Relaxed structures: SrCl2

A uniaxial stress strained SrCl2 along [110]. Positive strain is tensile. The atoms and the rest of the lattice relaxed, so that the only stress is the imposed one.

SrCl2 (Fm-3m), relaxed in PBEsol+D3(BJ) (VASP):
{"group": "Fm-3m", "cell": {"a": 6.836}, "sites": [["Cl", "8c", 0.25, 0.25, 0.25], ["Sr", "4a", 0, 0, 0]]}

SrCl2 (Fm-3m), relaxed in rev-vdW-DF2 (CP2K):
{"group": "Fm-3m", "cell": {"a": 7.001}, "sites": [["Cl", "8c", 0.25, 0.25, 0.25], ["Sr", "4a", 0, 0, 0]]}

SrCl2 (Fm-3m), -0.8% uniaxial strain along [110], relaxed in HSE06+D3 (VASP):
{"group": "Immm", "cell": {"a": 4.89, "b": 4.954, "c": 6.977}, "sites": [["Cl", "4j", 0, 0.5, 0.2489], ["Sr", "2a", 0, 0, 0]]}

SrCl2 (Fm-3m), -0.8% uniaxial strain along [110], relaxed in rVV10 (our DFT code):
{"group": "Immm", "cell": {"a": 4.899, "b": 4.963, "c": 6.99}, "sites": [["Cl", "4j", 0, 0.5, 0.2488], ["Sr", "2a", 0, 0, 0]]}

SrCl2 (Fm-3m), -0.8% uniaxial strain along [110], relaxed in r2SCAN+D3(BJ) (our DFT code):
{"group": "Immm", "cell": {"a": 4.879, "b": 4.943, "c": 6.962}, "sites": [["Cl", "4j", 0, 0.5, 0.2489], ["Sr", "2a", 0, 0, 0]]}

SrCl2 (Fm-3m), -0.8% uniaxial strain along [110], relaxed in PBEsol+D3(BJ) (VASP):
{"group": "Immm", "cell": {"a": 4.795, "b": 4.857, "c": 6.843}, "sites": [["Cl", "4j", 0, 0.5, 0.2487], ["Sr", "2a", 0, 0, 0]]}

SrCl2 (Fm-3m), -0.8% uniaxial strain along [110], relaxed in rev-vdW-DF2 (CP2K):
{"group": "Immm", "cell": {"a": 4.911, "b": 4.974, "c": 7.008}, "sites": [["Cl", "4j", 0, 0.5, 0.2488], ["Sr", "2a", 0, 0, 0]]}

SrCl2 (Fm-3m), -1.6% uniaxial strain along [110], relaxed in HSE06+D3 (VASP):
{"group": "Immm", "cell": {"a": 4.851, "b": 4.979, "c": 6.984}, "sites": [["Cl", "4j", 0, 0.5, 0.2478], ["Sr", "2a", 0, 0, 0]]}

SrCl2 (Fm-3m), -1.6% uniaxial strain along [110], relaxed in rVV10 (our DFT code):
{"group": "Immm", "cell": {"a": 4.859, "b": 4.988, "c": 6.998}, "sites": [["Cl", "4j", 0, 0.5, 0.2475], ["Sr", "2a", 0, 0, 0]]}

SrCl2 (Fm-3m), -1.6% uniaxial strain along [110], relaxed in r2SCAN+D3(BJ) (our DFT code):
{"group": "Immm", "cell": {"a": 4.84, "b": 4.967, "c": 6.969}, "sites": [["Cl", "4j", 0, 0.5, 0.2477], ["Sr", "2a", 0, 0, 0]]}

SrCl2 (Fm-3m), -1.6% uniaxial strain along [110], relaxed in PBEsol+D3(BJ) (VASP):
{"group": "Immm", "cell": {"a": 4.757, "b": 4.881, "c": 6.852}, "sites": [["Cl", "4j", 0, 0.5, 0.2473], ["Sr", "2a", 0, 0, 0]]}

SrCl2 (Fm-3m), -1.6% uniaxial strain along [110], relaxed in rev-vdW-DF2 (CP2K):
{"group": "Immm", "cell": {"a": 4.871, "b": 4.999, "c": 7.015}, "sites": [["Cl", "4j", 0, 0.5, 0.2476], ["Sr", "2a", 0, 0, 0]]}

SrCl2 (Fm-3m), -2.4% uniaxial strain along [110], relaxed in HSE06+D3 (VASP):
{"group": "Immm", "cell": {"a": 4.811, "b": 5.004, "c": 6.993}, "sites": [["Cl", "4j", 0, 0.5, 0.2466], ["Sr", "2a", 0, 0, 0]]}

SrCl2 (Fm-3m), -2.4% uniaxial strain along [110], relaxed in rVV10 (our DFT code):
{"group": "Immm", "cell": {"a": 4.82, "b": 5.013, "c": 7.006}, "sites": [["Cl", "4j", 0, 0.5, 0.2462], ["Sr", "2a", 0, 0, 0]]}

SrCl2 (Fm-3m), -2.4% uniaxial strain along [110], relaxed in r2SCAN+D3(BJ) (our DFT code):
{"group": "Immm", "cell": {"a": 4.8, "b": 4.991, "c": 6.978}, "sites": [["Cl", "4j", 0, 0.5, 0.2465], ["Sr", "2a", 0, 0, 0]]}

SrCl2 (Fm-3m), -2.4% uniaxial strain along [110], relaxed in PBEsol+D3(BJ) (VASP):
{"group": "Immm", "cell": {"a": 4.718, "b": 4.904, "c": 6.861}, "sites": [["Cl", "4j", 0, 0.5, 0.2459], ["Sr", "2a", 0, 0, 0]]}

SrCl2 (Fm-3m), -2.4% uniaxial strain along [110], relaxed in rev-vdW-DF2 (CP2K):
{"group": "Immm", "cell": {"a": 4.832, "b": 5.024, "c": 7.023}, "sites": [["Cl", "4j", 0, 0.5, 0.2464], ["Sr", "2a", 0, 0, 0]]}

SrCl2 (Fm-3m), -2.4% uniaxial strain along [110], other dimensions held, relaxed in HSE06+D3 (VASP):
{"group": "Immm", "cell": {"a": 4.811, "b": 4.929, "c": 6.971}, "sites": [["Cl", "4j", 0, 0.5, 0.2477], ["Sr", "2a", 0, 0, 0]]}

SrCl2 (Fm-3m), -2.4% uniaxial strain along [110], other dimensions held, relaxed in rVV10 (our DFT code):
{"group": "Immm", "cell": {"a": 4.82, "b": 4.938, "c": 6.984}, "sites": [["Cl", "4j", 0, 0.5, 0.2475], ["Sr", "2a", 0, 0, 0]]}

SrCl2 (Fm-3m), -2.4% uniaxial strain along [110], other dimensions held, relaxed in r2SCAN+D3(BJ) (our DFT code):
{"group": "Immm", "cell": {"a": 4.8, "b": 4.918, "c": 6.956}, "sites": [["Cl", "4j", 0, 0.5, 0.2476], ["Sr", "2a", 0, 0, 0]]}

SrCl2 (Fm-3m), -2.4% uniaxial strain along [110], other dimensions held, relaxed in PBEsol+D3(BJ) (VASP):
{"group": "Immm", "cell": {"a": 4.718, "b": 4.834, "c": 6.836}, "sites": [["Cl", "4j", 0, 0.5, 0.2473], ["Sr", "2a", 0, 0, 0]]}

SrCl2 (Fm-3m), -2.4% uniaxial strain along [110], other dimensions held, relaxed in rev-vdW-DF2 (CP2K):
{"group": "Immm", "cell": {"a": 4.832, "b": 4.951, "c": 7.001}, "sites": [["Cl", "4j", 0, 0.5, 0.2476], ["Sr", "2a", 0, 0, 0]]}
